Relaxed structures: ZnSiPAs

In ZnSiPAs, one P atom in 8 was replaced by Ge, Te or Bi. All runs used one cell of 32 atoms, in which the atoms and the lattice relaxed.

ZnSiPAs (I212121), relaxed in r2SCAN:
{"group": "I2_12_12_1", "cell": {"a": 5.471, "b": 5.51, "c": 10.691}, "sites": [["As", "4a", 0.2399, 0, 0.25], ["P", "4b", 0.25, 0.4802, 0], ["Si", "4c", 0, 0.25, 0.1214], ["Zn", "4c", 0, 0.25, 0.6174]]}

ZnSiPAs (I212121), relaxed in r2SCAN+rVV10:
{"group": "I2_12_12_1", "cell": {"a": 5.455, "b": 5.494, "c": 10.661}, "sites": [["As", "4a", 0.2405, 0, 0.25], ["P", "4b", 0.25, 0.4807, 0], ["Si", "4c", 0, 0.25, 0.1214], ["Zn", "4c", 0, 0.25, 0.6174]]}

Ge substituting for P in ZnSiPAs (I212121), 1 in 8, relaxed in r2SCAN:
32
Lattice="5.4602 -5.5264 0.0283 5.4602 5.5264 0.0283 -5.4049 0 10.7562" pbc="T T T"
P 4.108 -2.865 0.026
Ge 1.365 0.059 0.007
P 6.825 0.116 0.035
Zn 5.473 -1.381 1.3
Si 8.211 1.37 1.338
Zn 5.456 4.032 1.336
Si 2.756 1.39 1.384
As 1.459 -2.794 2.734
As 9.55 0.01 2.726
As 1.459 2.813 2.726
As 4.097 0.018 2.753
Si 2.761 -1.375 4.097
Zn 0.023 1.415 4.101
Si 2.769 4.174 4.115
Zn 5.503 1.366 4.208
P 4.123 -2.643 5.413
P 1.368 -0.095 5.355
P 4.123 2.89 5.413
P 6.878 -0.095 5.472
Zn 2.743 1.366 6.619
Zn 2.763 -4.112 6.697
Si 0.016 -1.352 6.684
Si 5.485 -1.375 6.73
As 1.326 -2.713 8.072
As -1.305 0.01 8.101
As 4.148 0.018 8.074
As 1.326 2.733 8.064
Si 0.03 -4.136 9.415
Zn -2.67 -1.494 9.463
Zn 2.773 -1.381 9.527
Si 0.035 1.37 9.489
P -1.322 2.661 10.773

Ge substituting for P in ZnSiPAs (I212121), 1 in 8, relaxed in PBEsol:
32
Lattice="5.4391 -5.4987 0.0265 5.4391 5.4987 0.0265 -5.3875 0 10.7465" pbc="T T T"
P 4.097 -2.841 0.024
Ge 1.36 0.035 0.007
P 6.799 0.106 0.033
Zn 5.454 -1.375 1.29
Si 8.18 1.364 1.332
Zn 5.425 4.012 1.334
Si 2.745 1.376 1.379
As 1.44 -2.781 2.731
As 4.102 0.019 2.747
As 9.524 0.01 2.722
As 1.443 2.799 2.72
Si 2.752 -1.366 4.087
Zn 0.021 1.411 4.098
Si 2.754 4.158 4.112
Zn 5.483 1.361 4.213
P 1.36 -0.084 5.341
P 4.105 -2.64 5.406
P 4.105 2.868 5.406
P 6.85 -0.084 5.472
Zn 2.727 1.361 6.6
Zn 2.751 -4.087 6.688
Si 5.458 -1.366 6.725
Si 0.017 -1.341 6.674
As 1.328 -2.7 8.066
As -1.313 0.01 8.091
As 4.108 0.019 8.065
As 1.331 2.718 8.055
Si 0.026 -4.122 9.407
Zn -2.654 -1.487 9.452
Zn 2.756 -1.375 9.523
Si 0.03 1.364 9.48
P -1.326 2.657 10.762

Te substituting for P in ZnSiPAs (I212121), 1 in 8, relaxed in r2SCAN:
32
Lattice="5.5336 -5.5458 0.0233 5.5336 5.5458 0.0233 -5.4876 0 10.7186" pbc="T T T"
P 4.143 -2.865 0.041
Te 1.383 0.055 0.006
P 6.917 0.115 0.029
Zn 5.566 -1.389 1.279
Si 8.294 1.375 1.33
Si 2.952 1.494 1.474
Zn 5.389 3.974 1.487
As 1.484 -2.807 2.742
As 1.478 2.813 2.724
As 4.191 -0.006 2.765
As 9.613 0.026 2.754
Si 2.802 -1.383 4.085
Zn 0.014 1.407 4.095
Si 2.781 4.187 4.126
Zn 5.584 1.383 4.213
P 1.394 -0.1 5.319
P 4.173 -2.654 5.388
P 4.173 2.9 5.388
P 6.953 -0.1 5.458
Si 0.032 -1.359 6.627
Zn 2.763 1.383 6.564
Zn 2.799 -4.139 6.658
Si 5.545 -1.383 6.691
As 1.335 -2.733 8.03
As -1.267 0.026 8.023
As 4.155 -0.006 8.012
As 1.329 2.739 8.011
Si -0.139 -4.051 9.279
Zn -2.576 -1.572 9.267
Si 0.052 1.375 9.447
Zn 2.781 -1.389 9.498
P -1.33 2.681 10.713

Te substituting for P in ZnSiPAs (I212121), 1 in 8, relaxed in PBEsol:
32
Lattice="5.5081 -5.5262 0.0209 5.5081 5.5262 0.0209 -5.4669 0 10.6913" pbc="T T T"
P 4.129 -2.847 0.045
Te 1.377 0.041 0.005
P 6.885 0.103 0.026
Zn 5.541 -1.383 1.265
Si 8.256 1.367 1.324
Si 2.931 1.49 1.469
Zn 5.36 3.957 1.477
As 1.464 -2.801 2.736
As 9.584 0.028 2.745
As 1.449 2.806 2.716
As 4.188 -0.007 2.753
Si 2.786 -1.374 4.069
Zn 0.012 1.405 4.093
Si 2.766 4.173 4.112
Zn 5.558 1.378 4.206
P 1.384 -0.088 5.301
P 4.152 -2.652 5.372
P 6.919 -0.088 5.442
P 4.152 2.878 5.372
Zn 2.745 1.378 6.538
Zn 2.783 -4.121 6.63
Si 0.029 -1.353 6.61
Si 5.517 -1.374 6.674
As 1.346 -2.721 8.007
As -1.28 0.028 7.999
As 4.115 -0.007 7.99
As 1.331 2.725 7.987
Zn -2.564 -1.57 9.246
Si -0.136 -4.036 9.253
Si 0.048 1.367 9.419
Zn 2.763 -1.383 9.479
P -1.334 2.679 10.677

Bi substituting for P in ZnSiPAs (I212121), 1 in 8, relaxed in r2SCAN:
32
Lattice="5.538 -5.5609 0.0133 5.538 5.5609 0.0133 -5.5117 0 10.7723" pbc="T T T"
Bi 1.384 -0.076 0.003
P 6.922 0.116 0.017
P 4.151 2.674 0.015
Zn 5.554 -1.39 1.279
Si 8.305 1.385 1.314
Si 2.881 1.461 1.44
Zn 5.371 3.985 1.506
As 1.484 2.84 2.734
As 1.486 -2.828 2.761
As 4.188 0.015 2.766
As 9.604 0.028 2.761
Si 2.806 -1.379 4.077
Zn 0.013 1.433 4.092
Zn 5.582 1.385 4.228
Si 2.754 4.227 4.15
P 1.394 -0.094 5.305
P 4.167 -2.654 5.403
P 4.167 2.936 5.403
P 6.939 -0.094 5.5
Si 0.042 -1.334 6.642
Zn 2.752 1.385 6.577
Zn 2.783 -4.127 6.7
Si 5.527 -1.379 6.728
As -1.271 0.028 8.045
As 4.145 0.015 8.04
As 1.309 2.733 8.031
As 1.311 -2.721 8.058
Zn -2.576 -1.576 9.287
Si -0.085 -4.1 9.352
Zn 2.779 -1.39 9.527
Si 0.029 1.385 9.491
P -1.355 -2.887 10.777

Bi substituting for P in ZnSiPAs (I212121), 1 in 8, relaxed in PBEsol:
32
Lattice="5.5149 -5.5397 0.0138 5.5149 5.5397 0.0138 -5.4876 0 10.7459" pbc="T T T"
Bi 1.379 -0.099 0.003
P 6.894 0.104 0.017
P 4.127 2.671 0.013
Zn 5.531 -1.385 1.27
Si 8.272 1.379 1.31
Si 2.865 1.451 1.436
Zn 5.338 3.956 1.51
As 1.466 2.833 2.725
As 1.472 -2.821 2.758
As 4.192 0.018 2.759
As 9.58 0.033 2.757
Si 2.799 -1.37 4.063
Zn 0.014 1.436 4.087
Si 2.742 4.215 4.141
Zn 5.561 1.381 4.232
P 1.387 -0.082 5.285
P 4.15 -2.651 5.39
P 4.15 2.916 5.39
P 6.913 -0.082 5.495
Zn 2.738 1.381 6.549
Si 0.042 -1.325 6.625
Zn 2.771 -4.104 6.679
Si 5.501 -1.37 6.717
As 1.318 -2.706 8.041
As -1.28 0.033 8.023
As 4.108 0.018 8.021
As 1.313 2.718 8.008
Si -0.08 -4.089 9.331
Zn -2.554 -1.584 9.257
Zn 2.769 -1.385 9.51
Si 0.028 1.379 9.471
P -1.342 -2.869 10.754

Bi substituting for P in ZnSiPAs (I212121), 1 in 8, relaxed in r2SCAN+rVV10:
32
Lattice="5.5201 -5.543 0.0131 5.5201 5.543 0.0131 -5.4942 0 10.7393" pbc="T T T"
Bi 1.38 -0.084 0.003
P 6.9 0.112 0.016
P 4.136 2.667 0.014
Zn 5.536 -1.386 1.273
Si 8.278 1.381 1.309
Si 2.87 1.455 1.435
Zn 5.352 3.969 1.504
As 1.476 2.832 2.725
As 1.479 -2.821 2.754
As 4.18 0.015 2.757
As 9.576 0.03 2.753
Si 2.798 -1.374 4.062
Zn 0.012 1.431 4.079
Si 2.744 4.215 4.137
Zn 5.564 1.381 4.218
P 1.389 -0.09 5.286
P 4.153 -2.648 5.386
P 4.153 2.924 5.386
P 6.917 -0.09 5.486
Si 0.042 -1.328 6.622
Zn 2.742 1.381 6.554
Zn 2.774 -4.112 6.679
Si 5.508 -1.374 6.71
As 1.31 -2.711 8.034
As -1.27 0.03 8.019
As 4.126 0.015 8.015
As 1.307 2.722 8.005
Si -0.084 -4.088 9.323
Zn -2.566 -1.574 9.255
Zn 2.77 -1.386 9.499
Si 0.028 1.381 9.463
P -1.35 -2.876 10.745
